Relaxed structures: Y3AuZn2

In Y3AuZn2, every Au atom was replaced by Cu, Pd or Ag. Each began in the structure of Y3AuZn2, and the atoms and the lattice relaxed within its symmetry.

Y3AuZn2 (P-3m1), relaxed in LDA (VASP):
{"group": "P-3m1", "cell": {"a": 4.94, "c": 6.049}, "sites": [["Au", "1b", 0, 0, 0.5], ["Y", "1a", 0, 0, 0], ["Y", "2d", "1/3", "2/3", 0.3351], ["Zn", "2d", "1/3", "2/3", 0.8491]]}

Y3AuZn2 (P-3m1), relaxed in SOGGA (VASP):
{"group": "P-3m1", "cell": {"a": 4.981, "c": 6.1}, "sites": [["Au", "1b", 0, 0, 0.5], ["Y", "1a", 0, 0, 0], ["Y", "2d", "1/3", "2/3", 0.3359], ["Zn", "2d", "1/3", "2/3", 0.8481]]}

Y3AuZn2 (P-3m1), relaxed in HSE12s (our DFT code):
{"group": "P-3m1", "cell": {"a": 5.088, "c": 6.247}, "sites": [["Au", "1b", 0, 0, 0.5], ["Y", "1a", 0, 0, 0], ["Y", "2d", "1/3", "2/3", 0.3384], ["Zn", "2d", "1/3", "2/3", 0.8488]]}

Y3CuZn2 (P-3m1), relaxed in PBEsol (our DFT code):
{"group": "P-3m1", "cell": {"a": 4.928, "c": 6.06}, "sites": [["Cu", "1b", 0, 0, 0.5], ["Y", "1a", 0, 0, 0], ["Y", "2d", "1/3", "2/3", 0.3411], ["Zn", "2d", "1/3", "2/3", 0.8442]]}

Y3CuZn2 (P-3m1), relaxed in LDA (VASP):
{"group": "P-3m1", "cell": {"a": 4.867, "c": 5.983}, "sites": [["Cu", "1b", 0, 0, 0.5], ["Y", "1a", 0, 0, 0], ["Y", "2d", "1/3", "2/3", 0.3415], ["Zn", "2d", "1/3", "2/3", 0.8449]]}

Y3CuZn2 (P-3m1), relaxed in SOGGA (VASP):
{"group": "P-3m1", "cell": {"a": 4.917, "c": 6.047}, "sites": [["Cu", "1b", 0, 0, 0.5], ["Y", "1a", 0, 0, 0], ["Y", "2d", "1/3", "2/3", 0.341], ["Zn", "2d", "1/3", "2/3", 0.8443]]}

Y3CuZn2 (P-3m1), relaxed in r2SCAN+SOC (our DFT code):
{"group": "P-3m1", "cell": {"a": 4.987, "c": 6.136}, "sites": [["Cu", "1b", 0, 0, 0.5], ["Y", "1a", 0, 0, 0], ["Y", "2d", "1/3", "2/3", 0.3406], ["Zn", "2d", "1/3", "2/3", 0.8422]]}

Y3CuZn2 (P-3m1), relaxed in HSE12s (our DFT code):
{"group": "P-3m1", "cell": {"a": 5.047, "c": 6.216}, "sites": [["Cu", "1b", 0, 0, 0.5], ["Y", "1a", 0, 0, 0], ["Y", "2d", "1/3", "2/3", 0.3395], ["Zn", "2d", "1/3", "2/3", 0.8412]]}

Y3CuZn2 (P-3m1), relaxed in HSE06 (our DFT code):
{"group": "P-3m1", "cell": {"a": 5.028, "c": 6.191}, "sites": [["Cu", "1b", 0, 0, 0.5], ["Y", "1a", 0, 0, 0], ["Y", "2d", "1/3", "2/3", 0.3398], ["Zn", "2d", "1/3", "2/3", 0.842]]}

Y3PdZn2 (P-3m1), relaxed in PBEsol (our DFT code):
{"group": "P-3m1", "cell": {"a": 4.943, "c": 6.073}, "sites": [["Pd", "1b", 0, 0, 0.5], ["Y", "1a", 0, 0, 0], ["Y", "2d", "1/3", "2/3", 0.3409], ["Zn", "2d", "1/3", "2/3", 0.8492]]}

Y3PdZn2 (P-3m1), relaxed in LDA (VASP):
{"group": "P-3m1", "cell": {"a": 4.885, "c": 6.005}, "sites": [["Pd", "1b", 0, 0, 0.5], ["Y", "1a", 0, 0, 0], ["Y", "2d", "1/3", "2/3", 0.3411], ["Zn", "2d", "1/3", "2/3", 0.8501]]}

Y3PdZn2 (P-3m1), relaxed in SOGGA (VASP):
{"group": "P-3m1", "cell": {"a": 4.93, "c": 6.055}, "sites": [["Pd", "1b", 0, 0, 0.5], ["Y", "1a", 0, 0, 0], ["Y", "2d", "1/3", "2/3", 0.3406], ["Zn", "2d", "1/3", "2/3", 0.8484]]}

Y3PdZn2 (P-3m1), relaxed in r2SCAN+SOC (our DFT code):
{"group": "P-3m1", "cell": {"a": 4.994, "c": 6.151}, "sites": [["Pd", "1b", 0, 0, 0.5], ["Y", "1a", 0, 0, 0], ["Y", "2d", "1/3", "2/3", 0.341], ["Zn", "2d", "1/3", "2/3", 0.8489]]}

Y3PdZn2 (P-3m1), relaxed in HSE12s (our DFT code):
{"group": "P-3m1", "cell": {"a": 5.032, "c": 6.211}, "sites": [["Pd", "1b", 0, 0, 0.5], ["Y", "1a", 0, 0, 0], ["Y", "2d", "1/3", "2/3", 0.3422], ["Zn", "2d", "1/3", "2/3", 0.8496]]}

Y3PdZn2 (P-3m1), relaxed in HSE06 (our DFT code):
{"group": "P-3m1", "cell": {"a": 5.021, "c": 6.192}, "sites": [["Pd", "1b", 0, 0, 0.5], ["Y", "1a", 0, 0, 0], ["Y", "2d", "1/3", "2/3", 0.3416], ["Zn", "2d", "1/3", "2/3", 0.8492]]}

Y3AgZn2 (P-3m1), relaxed in PBEsol (our DFT code):
{"group": "P-3m1", "cell": {"a": 5.012, "c": 6.145}, "sites": [["Ag", "1b", 0, 0, 0.5], ["Y", "1a", 0, 0, 0], ["Y", "2d", "1/3", "2/3", 0.3291], ["Zn", "2d", "1/3", "2/3", 0.8381]]}

Y3AgZn2 (P-3m1), relaxed in LDA (VASP):
{"group": "P-3m1", "cell": {"a": 4.951, "c": 6.065}, "sites": [["Ag", "1b", 0, 0, 0.5], ["Y", "1a", 0, 0, 0], ["Y", "2d", "1/3", "2/3", 0.3287], ["Zn", "2d", "1/3", "2/3", 0.8384]]}

Y3AgZn2 (P-3m1), relaxed in SOGGA (VASP):
{"group": "P-3m1", "cell": {"a": 5.0, "c": 6.128}, "sites": [["Ag", "1b", 0, 0, 0.5], ["Y", "1a", 0, 0, 0], ["Y", "2d", "1/3", "2/3", 0.3291], ["Zn", "2d", "1/3", "2/3", 0.8375]]}

Y3AgZn2 (P-3m1), relaxed in r2SCAN+SOC (our DFT code):
{"group": "P-3m1", "cell": {"a": 5.071, "c": 6.218}, "sites": [["Ag", "1b", 0, 0, 0.5], ["Y", "1a", 0, 0, 0], ["Y", "2d", "1/3", "2/3", 0.3291], ["Zn", "2d", "1/3", "2/3", 0.8365]]}

Y3AgZn2 (P-3m1), relaxed in HSE12s (our DFT code):
{"group": "P-3m1", "cell": {"a": 5.124, "c": 6.285}, "sites": [["Ag", "1b", 0, 0, 0.5], ["Y", "1a", 0, 0, 0], ["Y", "2d", "1/3", "2/3", 0.3302], ["Zn", "2d", "1/3", "2/3", 0.8365]]}

Y3AgZn2 (P-3m1), relaxed in HSE06 (our DFT code):
{"group": "P-3m1", "cell": {"a": 5.108, "c": 6.264}, "sites": [["Ag", "1b", 0, 0, 0.5], ["Y", "1a", 0, 0, 0], ["Y", "2d", "1/3", "2/3", 0.3298], ["Zn", "2d", "1/3", "2/3", 0.8365]]}

Y3CuZn2 (P-3m1), held on the lattice of Y3AuZn2, relaxed in r2SCAN (our DFT code):
{"group": "P-3m1", "cell": {"a": 5.047, "c": 6.194}, "sites": [["Cu", "1b", 0, 0, 0.5], ["Y", "1a", 0, 0, 0], ["Y", "2d", "1/3", "2/3", 0.3402], ["Zn", "2d", "1/3", "2/3", 0.8417]]}

Y3CuZn2 (P-3m1), held on the lattice of Y3AuZn2, relaxed in PBEsol (our DFT code):
{"group": "P-3m1", "cell": {"a": 4.994, "c": 6.12}, "sites": [["Cu", "1b", 0, 0, 0.5], ["Y", "1a", 0, 0, 0], ["Y", "2d", "1/3", "2/3", 0.3406], ["Zn", "2d", "1/3", "2/3", 0.8437]]}

Y3CuZn2 (P-3m1), held on the lattice of Y3AuZn2, relaxed in LDA (VASP):
{"group": "P-3m1", "cell": {"a": 4.94, "c": 6.049}, "sites": [["Cu", "1b", 0, 0, 0.5], ["Y", "1a", 0, 0, 0], ["Y", "2d", "1/3", "2/3", 0.341], ["Zn", "2d", "1/3", "2/3", 0.8447]]}

Y3CuZn2 (P-3m1), held on the lattice of Y3AuZn2, relaxed in SOGGA (VASP):
{"group": "P-3m1", "cell": {"a": 4.981, "c": 6.1}, "sites": [["Cu", "1b", 0, 0, 0.5], ["Y", "1a", 0, 0, 0], ["Y", "2d", "1/3", "2/3", 0.3405], ["Zn", "2d", "1/3", "2/3", 0.8436]]}

Y3CuZn2 (P-3m1), held on the lattice of Y3AuZn2, relaxed in r2SCAN+SOC (our DFT code):
{"group": "P-3m1", "cell": {"a": 5.041, "c": 6.189}, "sites": [["Cu", "1b", 0, 0, 0.5], ["Y", "1a", 0, 0, 0], ["Y", "2d", "1/3", "2/3", 0.3402], ["Zn", "2d", "1/3", "2/3", 0.8416]]}

Y3CuZn2 (P-3m1), held on the lattice of Y3AuZn2, relaxed in HSE12s (our DFT code):
{"group": "P-3m1", "cell": {"a": 5.087, "c": 6.248}, "sites": [["Cu", "1b", 0, 0, 0.5], ["Y", "1a", 0, 0, 0], ["Y", "2d", "1/3", "2/3", 0.3391], ["Zn", "2d", "1/3", "2/3", 0.8404]]}

Y3CuZn2 (P-3m1), held on the lattice of Y3AuZn2, relaxed in HSE06 (our DFT code):
{"group": "P-3m1", "cell": {"a": 5.075, "c": 6.227}, "sites": [["Cu", "1b", 0, 0, 0.5], ["Y", "1a", 0, 0, 0], ["Y", "2d", "1/3", "2/3", 0.3393], ["Zn", "2d", "1/3", "2/3", 0.841]]}
